Relaxed structures: Cd4S3Se

In Cd4S3Se, a fraction x of the S atoms was replaced by Te. Every composition used one cell of 8 atoms with 3 of these sites, and the atoms and the lattice relaxed.

Cd4S3Se (Cm), relaxed in HSE06 (VASP):
{"group": "Cm", "cell": {"a": 15.538, "b": 4.216, "c": 7.302, "beta": 117.99}, "sites": [["Cd", "2a", 0.0053, 0.5, 0.8367], ["Cd", "2a", 0.2445, 0.5, 0.4037], ["Cd", "2a", 0.2501, 0, 0.9244], ["Cd", "2a", 0.4996, 0.5, 0.3349], ["S", "2a", 0.0585, 0.5, 0.2259], ["S", "2a", 0.0637, 0, 0.7295], ["S", "2a", 0.312, 0.5, 0.1462], ["Se", "2a", 0.3123, 0, 0.6447]]}

Cd4S3Se (Cm), relaxed in OFR2 (VASP):
{"group": "Cm", "cell": {"a": 15.414, "b": 4.179, "c": 7.235, "beta": 117.98}, "sites": [["Cd", "2a", 0.0054, 0.5, 0.836], ["Cd", "2a", 0.2438, 0.5, 0.4034], ["Cd", "2a", 0.2505, 0, 0.925], ["Cd", "2a", 0.4995, 0.5, 0.3347], ["S", "2a", 0.058, 0.5, 0.2253], ["S", "2a", 0.0641, 0, 0.7295], ["S", "2a", 0.3122, 0.5, 0.1469], ["Se", "2a", 0.3126, 0, 0.645]]}

Cd4S3Se (Cm), relaxed in PBEsol+D3(BJ) (SIESTA):
{"group": "Cm", "cell": {"a": 15.304, "b": 4.154, "c": 7.183, "beta": 117.96}, "sites": [["Cd", "2a", 0.0062, 0.5, 0.8372], ["Cd", "2a", 0.2428, 0.5, 0.4004], ["Cd", "2a", 0.2505, 0, 0.9257], ["Cd", "2a", 0.4996, 0.5, 0.3361], ["S", "2a", 0.0573, 0.5, 0.2254], ["S", "2a", 0.0644, 0, 0.7305], ["S", "2a", 0.3125, 0.5, 0.1466], ["Se", "2a", 0.3126, 0, 0.6441]]}

Cd4TeS2Se (Cm), relaxed in HSE06 (VASP):
{"group": "Cm", "cell": {"a": 15.983, "b": 4.336, "c": 7.496, "beta": 117.94}, "sites": [["Cd", "2a", 0.0003, 0, 0.3168], ["Cd", "2a", 0.2447, 0.5, 0.3985], ["Cd", "2a", 0.2629, 0, 0.9421], ["Cd", "2a", 0.4912, 0, 0.8424], ["S", "2a", 0.0601, 0.5, 0.2256], ["S", "2a", 0.3176, 0.5, 0.1523], ["Se", "2a", 0.3042, 0, 0.6347], ["Te", "2a", 0.0651, 0, 0.7336]]}

Cd4TeS2Se (Cm), relaxed in OFR2 (VASP):
{"group": "Cm", "cell": {"a": 15.835, "b": 4.302, "c": 7.413, "beta": 117.84}, "sites": [["Cd", "2a", 0.0016, 0, 0.6838], ["Cd", "2a", 0.2438, 0.5, 0.0927], ["Cd", "2a", 0.2638, 0, 0.5846], ["Cd", "2a", 0.4895, 0, 0.1382], ["S", "2a", 0.0599, 0.5, 0.8937], ["S", "2a", 0.3187, 0.5, 0.4845], ["Se", "2a", 0.3029, 0, 0.974], ["Te", "2a", 0.0658, 0, 0.3946]]}

Cd4TeS2Se (Cm), relaxed in PBEsol+D3(BJ) (SIESTA):
{"group": "Cm", "cell": {"a": 15.7, "b": 4.281, "c": 7.341, "beta": 117.77}, "sites": [["Cd", "2a", 0.003, 0, 0.6836], ["Cd", "2a", 0.2432, 0.5, 0.0973], ["Cd", "2a", 0.2649, 0, 0.5851], ["Cd", "2a", 0.4878, 0, 0.1342], ["S", "2a", 0.0598, 0.5, 0.892], ["S", "2a", 0.3203, 0.5, 0.4884], ["Se", "2a", 0.3007, 0, 0.9743], ["Te", "2a", 0.0663, 0, 0.3912]]}

Cd4Te2SSe (Cm), relaxed in HSE06 (VASP):
{"group": "Cm", "cell": {"a": 16.435, "b": 4.454, "c": 7.691, "beta": 117.86}, "sites": [["Cd", "2a", 0.0122, 0, 0.6995], ["Cd", "2a", 0.244, 0.5, 0.071], ["Cd", "2a", 0.2497, 0, 0.5922], ["Cd", "2a", 0.4926, 0, 0.1357], ["S", "2a", 0.065, 0.5, 0.8994], ["Se", "2a", 0.3069, 0, 0.9762], ["Te", "2a", 0.0575, 0, 0.3865], ["Te", "2a", 0.3182, 0.5, 0.4856]]}

Cd4Te2SSe (Cm), relaxed in r2SCAN (VASP):
{"group": "Cm", "cell": {"a": 16.415, "b": 4.456, "c": 7.669, "beta": 117.78}, "sites": [["Cd", "2a", 0.0134, 0, 0.3264], ["Cd", "2a", 0.2442, 0.5, 0.4156], ["Cd", "2a", 0.2492, 0, 0.9069], ["Cd", "2a", 0.4915, 0, 0.85], ["S", "2a", 0.0654, 0.5, 0.2315], ["Se", "2a", 0.3062, 0, 0.6358], ["Te", "2a", 0.057, 0, 0.7297], ["Te", "2a", 0.3192, 0.5, 0.1501]]}

Cd4Te2SSe (Cm), relaxed in OFR2 (VASP):
{"group": "Cm", "cell": {"a": 16.267, "b": 4.415, "c": 7.595, "beta": 117.78}, "sites": [["Cd", "2a", 0.0136, 0, 0.327], ["Cd", "2a", 0.2443, 0.5, 0.4151], ["Cd", "2a", 0.249, 0, 0.9065], ["Cd", "2a", 0.4912, 0, 0.8503], ["S", "2a", 0.0655, 0.5, 0.2319], ["Se", "2a", 0.3062, 0, 0.6353], ["Te", "2a", 0.0569, 0, 0.73], ["Te", "2a", 0.3194, 0.5, 0.15]]}

Cd4Te2SSe (Cm), relaxed in PBEsol+D3(BJ) (SIESTA):
{"group": "Cm", "cell": {"a": 16.145, "b": 4.391, "c": 7.54, "beta": 117.69}, "sites": [["Cd", "2a", 0.0152, 0, 0.3267], ["Cd", "2a", 0.2451, 0.5, 0.4139], ["Cd", "2a", 0.2472, 0, 0.9062], ["Cd", "2a", 0.4907, 0, 0.8532], ["S", "2a", 0.0667, 0.5, 0.2337], ["Se", "2a", 0.3055, 0, 0.6347], ["Te", "2a", 0.055, 0, 0.7289], ["Te", "2a", 0.3206, 0.5, 0.1489]]}

Cd4Te3Se (Cm), relaxed in HSE06 (VASP):
{"group": "Cm", "cell": {"a": 16.904, "b": 4.567, "c": 7.9, "beta": 117.86}, "sites": [["Cd", "2a", 0.25, 0, 0.9047], ["Cd", "2a", 0.2565, 0.5, 0.4343], ["Cd", "2a", 0.4914, 0, 0.8272], ["Cd", "2a", 0.4998, 0.5, 0.3313], ["Se", "2a", 0.3113, 0, 0.6453], ["Te", "2a", 0.0595, 0, 0.7282], ["Te", "2a", 0.066, 0.5, 0.2318], ["Te", "2a", 0.3114, 0.5, 0.1433]]}

Cd4Te3Se (Cm), relaxed in OFR2 (VASP):
{"group": "Cm", "cell": {"a": 16.73, "b": 4.52, "c": 7.809, "beta": 117.82}, "sites": [["Cd", "2a", 0.2492, 0, 0.595], ["Cd", "2a", 0.2573, 0.5, 0.0799], ["Cd", "2a", 0.4913, 0, 0.1542], ["Cd", "2a", 0.4996, 0.5, 0.6685], ["Se", "2a", 0.3114, 0, 0.9777], ["Te", "2a", 0.0591, 0, 0.3899], ["Te", "2a", 0.0669, 0.5, 0.9005], ["Te", "2a", 0.3113, 0.5, 0.4803]]}

Cd4Te3Se (Cm), relaxed in PBEsol+D3(BJ) (SIESTA):
{"group": "Cm", "cell": {"a": 16.63, "b": 4.492, "c": 7.758, "beta": 117.8}, "sites": [["Cd", "2a", 0.2491, 0, 0.9031], ["Cd", "2a", 0.2575, 0.5, 0.4345], ["Cd", "2a", 0.4911, 0, 0.8289], ["Cd", "2a", 0.4996, 0.5, 0.3309], ["Se", "2a", 0.3111, 0, 0.6443], ["Te", "2a", 0.059, 0, 0.7286], ["Te", "2a", 0.0672, 0.5, 0.2339], ["Te", "2a", 0.3113, 0.5, 0.142]]}
